Relaxed structures: Mn3FeNi4

Biaxial strain was applied to Mn3FeNi4 in the (001) plane. Positive strain is tensile. The atoms and the rest of the lattice relaxed, so that the only stress is the imposed one.

Mn3FeNi4 (P4/mmm), -2% biaxial strain in the (001) plane, spin-polarized, relaxed in PBEsol (VASP):
{"group": "P4/mmm", "cell": {"a": 2.644, "c": 13.157}, "sites": [["Fe", "1a", 0, 0, 0], ["Mn", "1b", 0, 0, 0.5], ["Mn", "2g", 0, 0, 0.249], ["Ni", "2h", 0.5, 0.5, 0.123], ["Ni", "2h", 0.5, 0.5, 0.3747]]}

Mn3FeNi4 (P4/mmm), -1% biaxial strain in the (001) plane, spin-polarized, relaxed in PBEsol (VASP):
{"group": "P4/mmm", "cell": {"a": 2.671, "c": 12.955}, "sites": [["Fe", "1a", 0, 0, 0], ["Mn", "1b", 0, 0, 0.5], ["Mn", "2g", 0, 0, 0.2489], ["Ni", "2h", 0.5, 0.5, 0.1232], ["Ni", "2h", 0.5, 0.5, 0.3745]]}

Mn3FeNi4 (P4/mmm), +1% biaxial strain in the (001) plane, spin-polarized, relaxed in PBEsol (VASP):
{"group": "P4/mmm", "cell": {"a": 2.725, "c": 12.538}, "sites": [["Fe", "1a", 0, 0, 0], ["Mn", "1b", 0, 0, 0.5], ["Mn", "2g", 0, 0, 0.2486], ["Ni", "2h", 0.5, 0.5, 0.1232], ["Ni", "2h", 0.5, 0.5, 0.3739]]}

Mn3FeNi4 (P4/mmm), +2% biaxial strain in the (001) plane, spin-polarized, relaxed in PBEsol (VASP):
{"group": "P4/mmm", "cell": {"a": 2.752, "c": 12.326}, "sites": [["Fe", "1a", 0, 0, 0], ["Mn", "1b", 0, 0, 0.5], ["Mn", "2g", 0, 0, 0.2481], ["Ni", "2h", 0.5, 0.5, 0.1226], ["Ni", "2h", 0.5, 0.5, 0.3737]]}

Mn3FeNi4 (P4/mmm), +2% biaxial strain in the (001) plane, other dimensions held, spin-polarized, relaxed in PBEsol (VASP):
{"group": "P4/mmm", "cell": {"a": 2.752, "c": 12.744}, "sites": [["Fe", "1a", 0, 0, 0], ["Mn", "1b", 0, 0, 0.5], ["Mn", "2g", 0, 0, 0.2488], ["Ni", "2h", 0.5, 0.5, 0.1229], ["Ni", "2h", 0.5, 0.5, 0.374]]}
